Relaxed structures: Zr3Co2PdAl3

Films of Zr3Co2PdAl3 with (10-10) faces were cut to different thicknesses. Each has the bulk's composition, and bare surfaces. Indices refer to the conventional cell of the ordered crystal (P-62m). The in-plane lattice was held at the bulk's, and all atoms relaxed.

Zr3Co2PdAl3 (P-62m), relaxed in r2SCAN+rVV10:
{"group": "P-62m", "cell": {"a": 6.964, "c": 3.467}, "sites": [["Al", "3g", 0, 0.7382, 0.5], ["Co", "2d", "1/3", "2/3", 0.5], ["Pd", "1a", 0, 0, 0], ["Zr", "3f", 0, 0.416, 0]]}

The (10-10) surface of Zr3Co2PdAl3 (P-62m), 6.0 Å film, relaxed in r2SCAN:
9
Lattice="6.9788 0 0 0 3.4763 0 0 0 17.9908" pbc="T T F"
Zr 5.163 0 6.649
Co 6.914 1.738 7.17
Al 2.479 1.738 7.312
Zr 0.557 0 8.995
Pd 3.458 0 8.995
Al 5.256 1.738 8.995
Al 2.479 1.738 10.678
Co 6.914 1.738 10.821
Zr 5.163 0 11.341

The (10-10) surface of Zr3Co2PdAl3 (P-62m), 6.0 Å film, relaxed in PBEsol:
9
Lattice="6.93 0 0 0 3.4629 0 0 0 17.9908" pbc="T T F"
Zr 5.13 0 6.665
Co 6.869 1.731 7.182
Al 2.465 1.731 7.291
Zr 0.553 0 8.995
Pd 3.424 0 8.995
Al 5.212 1.731 8.995
Al 2.465 1.731 10.699
Co 6.869 1.731 10.809
Zr 5.13 0 11.326

The (10-10) surface of Zr3Co2PdAl3 (P-62m), 6.0 Å film, relaxed in r2SCAN+rVV10:
9
Lattice="6.9634 0 0 0 3.4668 0 0 0 17.9908" pbc="T T F"
Zr 5.15 0 6.645
Co 6.902 1.733 7.171
Al 2.479 1.733 7.292
Zr 0.556 0 8.995
Pd 3.442 0 8.995
Al 5.238 1.733 8.995
Al 2.479 1.733 10.699
Co 6.902 1.733 10.82
Zr 5.15 0 11.346

The (10-10) surface of Zr3Co2PdAl3 (P-62m), 12.0 Å film, relaxed in r2SCAN:
18
Lattice="6.9788 0 0 0 3.4763 0 0 0 23.9925" pbc="T T F"
Zr 5.204 0 6.651
Al 2.444 1.738 7.176
Co 6.907 1.738 7.183
Pd 3.466 0 8.882
Zr 0.574 0 9.005
Al 5.28 1.738 9.059
Al 2.6 1.738 10.533
Co 6.976 1.738 11.006
Zr 4.934 0 11.503
Zr 1.444 0 12.489
Co 3.486 1.738 12.987
Al 6.089 1.738 13.459
Al 1.79 1.738 14.933
Zr 4.063 0 14.987
Pd 6.955 0 15.11
Co 3.418 1.738 16.81
Al 5.933 1.738 16.816
Zr 1.715 0 17.342

The (10-10) surface of Zr3Co2PdAl3 (P-62m), 12.0 Å film, relaxed in PBEsol:
18
Lattice="6.93 0 0 0 3.4629 0 0 0 23.9925" pbc="T T F"
Zr 5.184 0 6.689
Al 2.429 1.731 7.191
Co 6.863 1.731 7.223
Pd 3.435 0 8.898
Zr 0.569 0 9.03
Al 5.24 1.731 9.084
Al 2.576 1.731 10.549
Co 6.928 1.731 11.013
Zr 4.891 0 11.503
Zr 1.426 0 12.489
Co 3.463 1.731 12.979
Al 6.041 1.731 13.443
Al 1.775 1.731 14.908
Zr 4.034 0 14.962
Pd 6.9 0 15.094
Co 3.398 1.731 16.769
Al 5.894 1.731 16.801
Zr 1.719 0 17.303

The (10-10) surface of Zr3Co2PdAl3 (P-62m), 12.0 Å film, relaxed in r2SCAN+rVV10:
18
Lattice="6.9634 0 0 0 3.4668 0 0 0 23.9925" pbc="T T F"
Zr 5.191 0 6.655
Al 2.443 1.733 7.169
Co 6.895 1.733 7.191
Pd 3.455 0 8.889
Zr 0.573 0 9.012
Al 5.266 1.733 9.064
Al 2.594 1.733 10.538
Co 6.96 1.733 11.007
Zr 4.922 0 11.503
Zr 1.441 0 12.489
Co 3.478 1.733 12.986
Al 6.076 1.733 13.455
Al 1.784 1.733 14.929
Zr 4.055 0 14.981
Pd 6.936 0 15.104
Co 3.413 1.733 16.802
Al 5.924 1.733 16.824
Zr 1.709 0 17.337

The (10-10) surface of Zr3Co2PdAl3 (P-62m), 18.0 Å film, relaxed in r2SCAN:
27
Lattice="6.9788 0 0 0 3.4763 0 0 0 29.9942" pbc="T T F"
Zr 5.212 0 6.632
Al 2.442 1.738 7.156
Co 6.911 1.738 7.162
Pd 3.464 0 8.859
Zr 0.573 0 8.993
Al 5.28 1.738 9.042
Al 2.595 1.738 10.51
Co 0.003 1.738 10.984
Zr 4.922 0 11.483
Zr 1.46 0 12.48
Co 3.486 1.738 12.982
Al 6.068 1.738 13.416
Pd 0.003 0 14.997
Zr 4.071 0 14.997
Al 1.822 1.738 14.997
Al 6.068 1.738 16.578
Co 3.486 1.738 17.012
Zr 1.46 0 17.515
Zr 4.922 0 18.511
Co 0.003 1.738 19.01
Al 2.595 1.738 19.485
Zr 0.573 0 21.001
Al 5.28 1.738 20.952
Pd 3.464 0 21.135
Al 2.442 1.738 22.839
Co 6.911 1.738 22.833
Zr 5.212 0 23.362

The (10-10) surface of Zr3Co2PdAl3 (P-62m), 18.0 Å film, relaxed in PBEsol:
27
Lattice="6.93 0 0 0 3.4629 0 0 0 29.9942" pbc="T T F"
Zr 5.194 0 6.692
Al 2.427 1.731 7.192
Co 6.868 1.731 7.224
Pd 3.437 0 8.894
Zr 0.57 0 9.039
Al 5.244 1.731 9.089
Al 2.572 1.731 10.545
Co 0.006 1.731 11.016
Zr 4.879 0 11.503
Zr 1.447 0 12.5
Co 3.459 1.731 12.999
Al 6.018 1.731 13.419
Zr 4.041 0 14.997
Pd 6.927 0 14.997
Al 1.812 1.731 14.997
Al 6.018 1.731 16.575
Co 3.459 1.731 16.995
Zr 1.447 0 17.494
Zr 4.879 0 18.491
Co 0.006 1.731 18.978
Al 2.572 1.731 19.449
Al 5.244 1.731 20.905
Zr 0.57 0 20.955
Pd 3.437 0 21.1
Al 2.427 1.731 22.802
Co 6.868 1.731 22.77
Zr 5.194 0 23.302

The (10-10) surface of Zr3Co2PdAl3 (P-62m), 18.0 Å film, relaxed in r2SCAN+rVV10:
27
Lattice="6.9634 0 0 0 3.4668 0 0 0 29.9942" pbc="T T F"
Zr 5.198 0 6.643
Al 2.441 1.733 7.153
Co 6.899 1.733 7.176
Pd 3.453 0 8.872
Zr 0.572 0 9.006
Al 5.266 1.733 9.052
Al 2.589 1.733 10.52
Co 0.002 1.733 10.991
Zr 4.91 0 11.489
Zr 1.457 0 12.485
Co 3.478 1.733 12.986
Al 6.054 1.733 13.419
Pd 0.003 0 14.997
Zr 4.063 0 14.997
Al 1.819 1.733 14.997
Al 6.054 1.733 16.575
Co 3.478 1.733 17.008
Zr 1.457 0 17.509
Zr 4.91 0 18.505
Co 0.002 1.733 19.003
Al 2.589 1.733 19.474
Al 5.266 1.733 20.942
Zr 0.572 0 20.988
Pd 3.453 0 21.122
Al 2.441 1.733 22.841
Co 6.899 1.733 22.818
Zr 5.198 0 23.352
